Relaxed structures: MoRu3Si2

The outermost plane of Ru on both faces of a (110) film of MoRu3Si2 was replaced by Co, Ni or Pt. The film has 24 atoms in its cell. They relaxed, at the in-plane lattice that an earlier step gave it.

A (110) film of MoRu3Si2, about 8 Å thick (on the ordered crystal's own axes), relaxed in PBEsol:
24
Lattice="9.4673 0 0 0 4.0516 0 0 0 19.0721" pbc="T T F"
Si 3.199 2.026 6.377
Si 6.269 2.026 6.377
Ru 4.734 0 6.498
Ru 1.773 0 6.572
Ru 7.695 0 6.572
Mo 0 2.026 6.807
Si 3.286 0 8.449
Si 6.181 0 8.449
Ru 1.878 2.026 8.54
Ru 4.734 2.026 8.531
Ru 7.589 2.026 8.54
Mo 0 0 8.558
Ru 1.878 0 10.532
Ru 4.734 0 10.541
Ru 7.589 0 10.532
Mo 0 2.026 10.514
Si 3.286 2.026 10.623
Si 6.181 2.026 10.623
Mo 0 0 12.266
Ru 1.773 2.026 12.5
Ru 7.695 2.026 12.5
Ru 4.734 2.026 12.574
Si 3.199 0 12.695
Si 6.269 0 12.695

A (110) film of MoRu3Si2, about 8 Å thick (on the ordered crystal's own axes), relaxed in r2SCAN:
24
Lattice="9.4673 0 0 0 4.0516 0 0 0 19.0721" pbc="T T F"
Si 3.196 2.026 6.38
Si 6.272 2.026 6.38
Ru 4.734 0 6.482
Ru 1.776 0 6.551
Ru 7.691 0 6.551
Mo 0 2.026 6.794
Si 3.287 0 8.439
Si 6.18 0 8.439
Mo 0 0 8.546
Ru 1.888 2.026 8.535
Ru 4.734 2.026 8.523
Ru 7.58 2.026 8.535
Ru 1.888 0 10.537
Ru 4.734 0 10.549
Ru 7.58 0 10.537
Mo 0 2.026 10.526
Si 3.287 2.026 10.633
Si 6.18 2.026 10.633
Mo 0 0 12.278
Ru 1.776 2.026 12.521
Ru 7.691 2.026 12.521
Ru 4.734 2.026 12.59
Si 3.196 0 12.693
Si 6.272 0 12.693

A (110) film of MoRu3Si2, about 8 Å thick (on the ordered crystal's own axes), with Co for the outermost Ru, relaxed in PBEsol:
24
Lattice="9.4673 0 0 0 4.0516 0 0 0 19.3173" pbc="T T F"
Si 3.248 2.026 6.565
Si 6.219 2.026 6.565
Co 4.734 0 6.773
Co 1.992 0 6.851
Co 7.476 0 6.851
Mo 0 2.026 6.934
Mo 0 0 8.554
Si 3.3 0 8.612
Si 6.168 0 8.612
Ru 1.859 2.026 8.652
Ru 4.734 2.026 8.652
Ru 7.608 2.026 8.652
Ru 1.859 0 10.665
Ru 4.734 0 10.665
Ru 7.608 0 10.665
Si 3.3 2.026 10.705
Si 6.168 2.026 10.705
Mo 0 2.026 10.763
Mo 0 0 12.383
Co 1.992 2.026 12.466
Co 4.734 2.026 12.545
Co 7.476 2.026 12.466
Si 3.248 0 12.753
Si 6.219 0 12.753

A (110) film of MoRu3Si2, about 8 Å thick (on the ordered crystal's own axes), with Co for the outermost Ru, relaxed in r2SCAN:
24
Lattice="9.4673 0 0 0 4.0516 0 0 0 19.3173" pbc="T T F"
Si 3.262 2.026 6.552
Si 6.206 2.026 6.552
Co 2.026 0 6.829
Co 4.734 0 6.769
Co 7.441 0 6.829
Mo 0 2.026 6.913
Mo 0 0 8.531
Si 3.296 0 8.614
Si 6.171 0 8.614
Ru 1.865 2.026 8.641
Ru 4.734 2.026 8.649
Ru 7.602 2.026 8.641
Ru 1.865 0 10.676
Ru 4.734 0 10.669
Ru 7.602 0 10.676
Si 3.296 2.026 10.703
Si 6.171 2.026 10.703
Mo 0 2.026 10.787
Mo 0 0 12.404
Co 2.026 2.026 12.488
Co 4.734 2.026 12.548
Co 7.441 2.026 12.488
Si 3.262 0 12.765
Si 6.206 0 12.765

A (110) film of MoRu3Si2, about 8 Å thick (on the ordered crystal's own axes), with Ni for the outermost Ru, relaxed in PBEsol:
24
Lattice="9.4673 0 0 0 4.0516 0 0 0 19.3173" pbc="T T F"
Si 3.238 2.026 6.534
Si 6.23 2.026 6.534
Ni 2.053 0 6.831
Ni 4.734 0 6.756
Ni 7.414 0 6.831
Mo 0 2.026 7
Mo 0 0 8.595
Ru 1.897 2.026 8.617
Ru 4.734 2.026 8.607
Ru 7.571 2.026 8.617
Si 3.293 0 8.667
Si 6.174 0 8.667
Ru 1.897 0 10.701
Ru 4.734 0 10.71
Ru 7.571 0 10.701
Mo 0 2.026 10.722
Si 3.293 2.026 10.651
Si 6.174 2.026 10.651
Mo 0 0 12.318
Ni 2.053 2.026 12.486
Ni 7.414 2.026 12.486
Ni 4.734 2.026 12.561
Si 3.238 0 12.784
Si 6.23 0 12.784

A (110) film of MoRu3Si2, about 8 Å thick (on the ordered crystal's own axes), with Ni for the outermost Ru, relaxed in r2SCAN:
24
Lattice="9.4673 0 0 0 4.0516 0 0 0 19.3173" pbc="T T F"
Si 3.252 2.026 6.519
Si 6.216 2.026 6.519
Ni 2.095 0 6.813
Ni 4.734 0 6.754
Ni 7.372 0 6.813
Mo 0 2.026 6.982
Mo 0 0 8.574
Ru 1.901 2.026 8.606
Ru 4.734 2.026 8.606
Ru 7.566 2.026 8.606
Si 3.29 0 8.675
Si 6.177 0 8.675
Si 3.29 2.026 10.642
Si 6.177 2.026 10.642
Ru 1.901 0 10.712
Ru 4.734 0 10.711
Ru 7.566 0 10.712
Mo 0 2.026 10.743
Mo 0 0 12.335
Ni 2.095 2.026 12.504
Ni 7.372 2.026 12.504
Ni 4.734 2.026 12.563
Si 3.252 0 12.798
Si 6.216 0 12.798

A (110) film of MoRu3Si2, about 8 Å thick (on the ordered crystal's own axes), with Pt for the outermost Ru, relaxed in PBEsol:
24
Lattice="9.4673 0 0 0 4.0516 0 0 0 19.3173" pbc="T T F"
Si 3.198 2.026 6.38
Si 6.269 2.026 6.38
Pt 4.734 0 6.525
Pt 1.943 0 6.701
Pt 7.524 0 6.701
Mo 0 2.026 6.955
Mo 0 0 8.622
Ru 1.912 2.026 8.617
Ru 4.734 2.026 8.587
Ru 7.555 2.026 8.617
Si 3.29 0 8.686
Si 6.178 0 8.686
Si 3.29 2.026 10.631
Si 6.178 2.026 10.631
Ru 1.912 0 10.7
Ru 4.734 0 10.73
Ru 7.555 0 10.7
Mo 0 2.026 10.695
Mo 0 0 12.362
Pt 1.943 2.026 12.616
Pt 7.524 2.026 12.616
Pt 4.734 2.026 12.792
Si 3.198 0 12.937
Si 6.269 0 12.937

A (110) film of MoRu3Si2, about 8 Å thick (on the ordered crystal's own axes), with Pt for the outermost Ru, relaxed in r2SCAN:
24
Lattice="9.4673 0 0 0 4.0516 0 0 0 19.3173" pbc="T T F"
Si 3.201 2.026 6.36
Si 6.266 2.026 6.36
Pt 4.734 0 6.509
Pt 1.965 0 6.683
Pt 7.502 0 6.683
Mo 0 2.026 6.958
Mo 0 0 8.597
Ru 1.925 2.026 8.609
Ru 4.734 2.026 8.585
Ru 7.543 2.026 8.609
Si 3.288 0 8.692
Si 6.179 0 8.692
Si 3.288 2.026 10.625
Si 6.179 2.026 10.625
Ru 1.925 0 10.709
Ru 4.734 0 10.732
Ru 7.543 0 10.709
Mo 0 2.026 10.72
Mo 0 0 12.36
Pt 1.965 2.026 12.634
Pt 7.502 2.026 12.634
Pt 4.734 2.026 12.808
Si 3.201 0 12.957
Si 6.266 0 12.957
